Relaxed structures: HfPd3

In HfPd3, every Pd atom was replaced by Ni, Cu, Ag or Pt. Each began in the structure of HfPd3, and the atoms and the lattice relaxed within its symmetry.

HfNi3 (P63/mmc), relaxed in r2SCAN:
{"group": "P6_3/mmc", "cell": {"a": 5.233, "c": 8.483}, "sites": [["Hf", "2a", 0, 0, 0], ["Hf", "2c", "1/3", "2/3", 0.25], ["Ni", "6g", 0, 0.5, 0], ["Ni", "6h", 0.1778, 0.3556, 0.75]]}

HfNi3 (P63/mmc), relaxed in PBEsol:
{"group": "P6_3/mmc", "cell": {"a": 5.212, "c": 8.457}, "sites": [["Hf", "2a", 0, 0, 0], ["Hf", "2c", "1/3", "2/3", 0.25], ["Ni", "6g", 0, 0.5, 0], ["Ni", "6h", 0.1774, 0.3548, 0.75]]}

HfCu3 (P63/mmc), unstable to distortion according to a learned potential, relaxed in PBEsol:
{"group": "P6_3/mmc", "cell": {"a": 5.587, "c": 8.31}, "sites": [["Cu", "6g", 0, 0.5, 0], ["Cu", "6h", 0.1818, 0.3635, 0.75], ["Hf", "2a", 0, 0, 0], ["Hf", "2c", "1/3", "2/3", 0.25]]}

HfAg3 (P63/mmc), relaxed in PBEsol:
{"group": "P6_3/mmc", "cell": {"a": 5.961, "c": 9.325}, "sites": [["Ag", "6g", 0, 0.5, 0], ["Ag", "6h", 0.1667, 0.3334, 0.75], ["Hf", "2a", 0, 0, 0], ["Hf", "2c", "1/3", "2/3", 0.25]]}

HfPt3 (P63/mmc), relaxed in r2SCAN:
{"group": "P6_3/mmc", "cell": {"a": 5.667, "c": 9.257}, "sites": [["Hf", "2a", 0, 0, 0], ["Hf", "2c", "1/3", "2/3", 0.25], ["Pt", "6g", 0, 0.5, 0], ["Pt", "6h", 0.1696, 0.3392, 0.75]]}

HfPt3 (P63/mmc), relaxed in PBEsol:
{"group": "P6_3/mmc", "cell": {"a": 5.638, "c": 9.205}, "sites": [["Hf", "2a", 0, 0, 0], ["Hf", "2c", "1/3", "2/3", 0.25], ["Pt", "6g", 0, 0.5, 0], ["Pt", "6h", 0.1697, 0.3394, 0.75]]}

HfAg3 (P63/mmc), held on the lattice of HfPd3, relaxed in r2SCAN:
{"group": "P6_3/mmc", "cell": {"a": 5.62, "c": 9.228}, "sites": [["Ag", "6g", 0, 0.5, 0], ["Ag", "6h", 0.1671, 0.3342, 0.75], ["Hf", "2a", 0, 0, 0], ["Hf", "2c", "1/3", "2/3", 0.25]]}

HfAg3 (P63/mmc), held on the lattice of HfPd3, relaxed in PBEsol:
{"group": "P6_3/mmc", "cell": {"a": 5.587, "c": 9.163}, "sites": [["Ag", "6g", 0, 0.5, 0], ["Ag", "6h", 0.1672, 0.3345, 0.75], ["Hf", "2a", 0, 0, 0], ["Hf", "2c", "1/3", "2/3", 0.25]]}
